Relaxed structures: Bi2SeTe2

A uniaxial stress strained a sheet of Bi2SeTe2 in its plane, at right angles to a shortest lattice vector. Positive strain is tensile. The atoms and the rest of the lattice relaxed, so that the only stress is the imposed one.

A sheet of Bi2SeTe2, -2% uniaxial strain in its plane, at right angles to a shortest lattice vector, relaxed in PBE (VASP):
5
Lattice="0 4.3751 0 -3.6913 -2.1875 0 0 0 20.4343" pbc="T T F"
Te -1.283 2.188 6.467
Bi -2.49 0 8.248
Te -0.001 0 10.362
Bi -1.194 2.188 12.48
Se -2.414 0 13.96

A sheet of Bi2SeTe2, -1% uniaxial strain in its plane, at right angles to a shortest lattice vector, relaxed in PBE (VASP):
5
Lattice="0 4.3616 0 -3.7289 -2.1808 0 0 0 20.4343" pbc="T T F"
Te -1.27 2.181 6.48
Bi -2.501 0 8.254
Te -0.001 0 10.362
Bi -1.224 2.181 12.475
Se -2.462 0 13.947

A sheet of Bi2SeTe2, +1% uniaxial strain in its plane, at right angles to a shortest lattice vector, relaxed in PBE (VASP):
5
Lattice="0 4.337 0 -3.8043 -2.1685 0 0 0 20.4343" pbc="T T F"
Te -1.242 2.168 6.508
Bi -2.521 0 8.267
Te -3.803 2.168 10.362
Bi -1.287 2.168 12.463
Se -2.559 0 13.917

A sheet of Bi2SeTe2, +2% uniaxial strain in its plane, at right angles to a shortest lattice vector, relaxed in PBE (VASP):
5
Lattice="0 4.3268 0 -3.8419 -2.1634 0 0 0 20.4343" pbc="T T F"
Te -1.231 2.163 6.523
Bi -2.535 0 8.274
Te -3.84 2.163 10.362
Bi -1.316 2.163 12.457
Se -2.604 0 13.902

A sheet of Bi2SeTe2, +2% uniaxial strain in its plane, at right angles to a shortest lattice vector, other dimensions held, relaxed in PBE (VASP):
5
Lattice="0 4.3493 0 -3.8419 -2.1746 0 0 0 20.4343" pbc="T T F"
Te -1.242 2.175 6.532
Bi -2.541 0 8.278
Te -3.84 2.175 10.362
Bi -1.308 2.175 12.453
Se -2.594 0 13.891
